Monoclinic ZrTaSn2S4Se4 from first principles

ZrTaSn2S4Se4 was modelled from VSnS2Se2 (P-3m1; itself made from SnS2 by substitution) by replacing V by Zr, then replacing 50% of the Zr by Ta in an ordered pattern.

Method
r2SCAN+rVV10: meta-GGA DFT (our DFT code), gave the structure
HSE06: hybrid DFT (our DFT code), at the r2SCAN+rVV10 geometry
rVV10: plane-wave DFT (our DFT code), relaxed for itself

Computing times, on virtual CPUs of a shared Intel Xeon server
Method | k-points | One run
r2SCAN+rVV10 (our DFT code) | 8×8×8 | 98 s on 16 CPUs
r2SCAN+rVV10 (VASP) | 8×8×8 | not given
rVV10 (our DFT code) | 8×8×8 | 2.2 min on 8 CPUs
r2SCAN (our DFT code) | 8×8×8 | 4.9 min on 2 CPUs
HSE06 (our DFT code) | 8×8×8 | 3.9 min on 16 CPUs
One run is the wall time to compute the 12-atom cell from scratch, at fixed geometry with those k-points, plus any analysis of its bands, orbitals and charges, which differs between methods.

The formation energy's elemental references include the S8 molecule. HSE06 tends to make a metal's bands too wide and its moments too large, so a GGA is often nearer to measurement. The density of states is a broadened average over interpolated bands, and can be 20% or more from the value at the Fermi level itself.

Structure
Monoclinic, C2/m (No. 12), with a = 25.017 Å, b = 3.643 Å, c = 6.326 Å, β = 104.6°
S 4i (0.8109, 0, 0.143), 4i (0.3107, 0, 0.644)
Ta 2a (0, 0, 0)
Zr 2d (0, 1/2, 1/2)
Se 4i (0.4344, 0, 0.092), 4i (0.0666, 0, 0.390)
Sn 4i (0.2501, 0, 0.250)

Properties
Property | Method and value
Formation energy (eV/atom) | r2SCAN+rVV10 gives −0.909, rVV10 gives −0.751
Volume per atom (Å³) | r2SCAN+rVV10 gives 23.25, rVV10 gives 23.82
Density of states within 0.4 eV of E_F (states/eV per atom) | r2SCAN+rVV10 gives 0.23, HSE06 gives 0.18, rVV10 gives 0.27

It has no band gap in r2SCAN+rVV10, and the states at the Fermi level are mainly Ta d and Zr d. It has none in HSE06 either.